Relaxed structures: In2GaN3

In In2GaN3, every N atom was replaced by P, As or Sb. Each began in the structure of In2GaN3, and the atoms and the lattice relaxed within its symmetry.

In2GaP3 (Cm), relaxed in PBE:
{"group": "Cm", "cell": {"a": 15.246, "b": 4.093, "c": 9.782, "beta": 105.6}, "sites": [["Ga", "2a", 0.1151, 0, 0.216], ["Ga", "2a", 0.2196, 0.5, 0.9468], ["In", "2a", 0.0596, 0, 0.6105], ["In", "2a", 0.2762, 0.5, 0.5548], ["In", "2a", 0.3903, 0, 0.2723], ["In", "2a", 0.4447, 0, 0.8934], ["P", "2a", 0.0258, 0.5, 0.1594], ["P", "2a", 0.0758, 0.5, 0.7721], ["P", "2a", 0.1779, 0, 0.4681], ["P", "2a", 0.2315, 0, 0.0878], ["P", "2a", 0.3397, 0.5, 0.8274], ["P", "2a", 0.4038, 0.5, 0.4315]]}

In2GaAs3 (Cm), relaxed in PBE:
{"group": "Cm", "cell": {"a": 15.859, "b": 4.258, "c": 10.175, "beta": 105.69}, "sites": [["As", "2a", 0.0252, 0.5, 0.1593], ["As", "2a", 0.0752, 0.5, 0.7712], ["As", "2a", 0.1781, 0, 0.469], ["As", "2a", 0.2319, 0, 0.0881], ["As", "2a", 0.3402, 0.5, 0.8272], ["As", "2a", 0.4036, 0.5, 0.4314], ["Ga", "2a", 0.1151, 0, 0.216], ["Ga", "2a", 0.2196, 0.5, 0.9463], ["In", "2a", 0.0595, 0, 0.6102], ["In", "2a", 0.2763, 0.5, 0.5552], ["In", "2a", 0.3903, 0, 0.2727], ["In", "2a", 0.4448, 0, 0.8933]]}
